Relaxed structures: CdHgS2

In CdHgS2, one S atom in 18 (next to 1 Cd and 3 Hg) was replaced by P, As or Se. All runs used one cell of 36 atoms, in which the atoms and the lattice relaxed.

P substituting for S (next to 1 Cd and 3 Hg) in CdHgS2 (P3m1), 1 in 18, relaxed in PBE (VASP):
{"group": "R3m", "cell": {"a": 12.644, "c": 20.699}, "sites": [["Cd", "3a", 0, 0, 0.1087], ["Cd", "3a", 0, 0, 0.4454], ["Cd", "3a", 0, 0, 0.7765], ["Cd", "18c", 0.0004, 0.3329, 0.7782], ["Hg", "9b", 0.2074, 0.1037, 0.2793], ["Hg", "9b", 0.2211, 0.4423, 0.2771], ["Hg", "9b", 0.2219, 0.4437, 0.6112], ["P", "3a", 0, 0, 0.2317], ["S", "3a", 0, 0, 0.5704], ["S", "3a", 0, 0, 0.9018], ["S", "9b", 0.2216, 0.4432, 0.7361], ["S", "9b", 0.2217, 0.4433, 0.0723], ["S", "9b", 0.2221, 0.4441, 0.4037], ["S", "18c", 0.0021, 0.3335, 0.9032]]}

As substituting for S (next to 1 Cd and 3 Hg) in CdHgS2 (P3m1), 1 in 18, relaxed in PBE (VASP):
{"group": "R3m", "cell": {"a": 12.665, "c": 20.776}, "sites": [["As", "3a", 0, 0, 0.2296], ["Cd", "3a", 0, 0, 0.1027], ["Cd", "3a", 0, 0, 0.4461], ["Cd", "3a", 0, 0, 0.7766], ["Cd", "18c", 0.0006, 0.3352, 0.4451], ["Hg", "9b", 0.2131, 0.1066, 0.2823], ["Hg", "9b", 0.2214, 0.4427, 0.2775], ["Hg", "9b", 0.2214, 0.4428, 0.6096], ["S", "3a", 0, 0, 0.5708], ["S", "3a", 0, 0, 0.9016], ["S", "9b", 0.2208, 0.4417, 0.7347], ["S", "9b", 0.2215, 0.4429, 0.074], ["S", "9b", 0.2221, 0.4441, 0.4039], ["S", "18c", 0.0018, 0.3338, 0.903]]}

Se substituting for S (next to 1 Cd and 3 Hg) in CdHgS2 (P3m1), 1 in 18, relaxed in PBE (VASP):
{"group": "R3m", "cell": {"a": 12.703, "c": 20.687}, "sites": [["Cd", "3a", 0, 0, 0.1105], ["Cd", "3a", 0, 0, 0.4439], ["Cd", "3a", 0, 0, 0.7725], ["Cd", "18c", 0.0001, 0.3343, 0.1109], ["Hg", "9b", 0.2191, 0.4382, 0.6138], ["Hg", "9b", 0.2218, 0.1109, 0.2785], ["Hg", "9b", 0.2219, 0.4438, 0.277], ["S", "3a", 0, 0, 0.2358], ["S", "3a", 0, 0, 0.5691], ["S", "9b", 0.2216, 0.4432, 0.403], ["S", "9b", 0.2217, 0.4435, 0.7391], ["S", "9b", 0.2222, 0.1111, 0.4044], ["S", "18c", 0.0004, 0.3329, 0.2358], ["Se", "3a", 0, 0, 0.9022]]}
